Relaxed structures: Sb2SeTe2

In Sb2SeTe2, a fraction x of the Se atoms was replaced by S. Every composition used one cell of 10 atoms with 2 of these sites, and the atoms and the lattice relaxed.

Sb2SeTe2 (P21/m), relaxed in r2SCAN:
{"group": "P2_1/m", "cell": {"a": 7.357, "b": 4.224, "c": 10.84, "beta": 103.49}, "sites": [["Sb", "2e", 0.1662, 0.75, 0.2078], ["Sb", "2e", 0.3662, 0.75, 0.8198], ["Se", "2e", 0.474, 0.25, 0.6696], ["Te", "2e", 0.0447, 0.25, 0.3599], ["Te", "2e", 0.2504, 0.25, 0.9974]]}

Sb4SeSTe4 (Pm), relaxed in PBE (doubtful):
{"group": "Pm", "cell": {"a": 7.342, "b": 4.231, "c": 10.883, "beta": 102.71}, "sites": [["S", "1b", 0.5146, 0.5, 0.3148], ["Sb", "1a", 0.6291, 0, 0.1827], ["Sb", "1a", 0.8389, 0, 0.7957], ["Sb", "1b", 0.1683, 0.5, 0.2088], ["Sb", "1b", 0.3681, 0.5, 0.8196], ["Se", "1a", 0.4775, 0, 0.6699], ["Te", "1a", 0.0417, 0, 0.3629], ["Te", "1a", 0.2481, 0, 0.9985], ["Te", "1b", 0.7511, 0.5, 0.006], ["Te", "1b", 0.9627, 0.5, 0.6412]]}

Sb4SeSTe4 (Pm), relaxed in r2SCAN:
{"group": "Pm", "cell": {"a": 7.354, "b": 4.204, "c": 10.852, "beta": 103.33}, "sites": [["S", "1b", 0.5155, 0.5, 0.3158], ["Sb", "1a", 0.6265, 0, 0.1793], ["Sb", "1a", 0.8334, 0, 0.7896], ["Sb", "1b", 0.1737, 0.5, 0.2146], ["Sb", "1b", 0.37, 0.5, 0.8226], ["Se", "1a", 0.4764, 0, 0.6696], ["Te", "1a", 0.0506, 0, 0.3648], ["Te", "1a", 0.2504, 0, 0.9982], ["Te", "1b", 0.7483, 0.5, 0.0061], ["Te", "1b", 0.9552, 0.5, 0.6392]]}

Sb2STe2 (P21/m), relaxed in r2SCAN:
{"group": "P2_1/m", "cell": {"a": 7.331, "b": 4.182, "c": 10.929, "beta": 103.75}, "sites": [["S", "2e", 0.4805, 0.25, 0.6857], ["Sb", "2e", 0.1763, 0.75, 0.2156], ["Sb", "2e", 0.3722, 0.75, 0.8233], ["Te", "2e", 0.056, 0.25, 0.365], ["Te", "2e", 0.2507, 0.25, 0.9952]]}
